Relaxed structures: BaVO2H

In BaVO2H, every V atom was replaced by Fe or Co. Each began in the structure of BaVO2H, and the atoms and the lattice relaxed within its symmetry.

BaVO2H (P4/mmm), spin-polarized, relaxed in PBEsol (VASP):
{"group": "P4/mmm", "cell": {"a": 3.921, "c": 3.933}, "sites": [["Ba", "1a", 0, 0, 0], ["H", "1c", 0.5, 0.5, 0], ["O", "2e", 0, 0.5, 0.5], ["V", "1d", 0.5, 0.5, 0.5]]}

BaVO2H (P4/mmm), spin-polarized, relaxed in r2SCAN (VASP):
{"group": "P4/mmm", "cell": {"a": 4.011, "c": 3.889}, "sites": [["Ba", "1a", 0, 0, 0], ["H", "1c", 0.5, 0.5, 0], ["O", "2e", 0, 0.5, 0.5], ["V", "1d", 0.5, 0.5, 0.5]]}

BaVO2H (P4/mmm), spin-polarized, relaxed in SCAN+rVV10 (VASP):
{"group": "P4/mmm", "cell": {"a": 4.003, "c": 3.866}, "sites": [["Ba", "1a", 0, 0, 0], ["H", "1c", 0.5, 0.5, 0], ["O", "2e", 0, 0.5, 0.5], ["V", "1d", 0.5, 0.5, 0.5]]}

BaVO2H (P4/mmm), spin-polarized, relaxed in AM05 (SIESTA):
{"group": "P4/mmm", "cell": {"a": 3.932, "c": 3.968}, "sites": [["Ba", "1a", 0, 0, 0], ["H", "1c", 0.5, 0.5, 0], ["O", "2e", 0, 0.5, 0.5], ["V", "1d", 0.5, 0.5, 0.5]]}

BaCoO2H (P4/mmm), spin-polarized, unstable to distortion according to a learned potential, relaxed in r2SCAN (VASP) (doubtful):
{"group": "P4/mmm", "cell": {"a": 3.941, "c": 3.829}, "sites": [["Ba", "1a", 0, 0, 0], ["Co", "1d", 0.5, 0.5, 0.5], ["H", "1c", 0.5, 0.5, 0], ["O", "2e", 0, 0.5, 0.5]]}

BaCoO2H (P4/mmm), spin-polarized, unstable to distortion according to a learned potential, relaxed in SCAN+rVV10 (VASP):
{"group": "P4/mmm", "cell": {"a": 3.947, "c": 3.764}, "sites": [["Ba", "1a", 0, 0, 0], ["Co", "1d", 0.5, 0.5, 0.5], ["H", "1c", 0.5, 0.5, 0], ["O", "2e", 0, 0.5, 0.5]]}

BaCoO2H (P4/mmm), spin-polarized, unstable to distortion according to a learned potential, relaxed in AM05 (SIESTA):
{"group": "P4/mmm", "cell": {"a": 3.895, "c": 3.786}, "sites": [["Ba", "1a", 0, 0, 0], ["Co", "1d", 0.5, 0.5, 0.5], ["H", "1c", 0.5, 0.5, 0], ["O", "2e", 0, 0.5, 0.5]]}
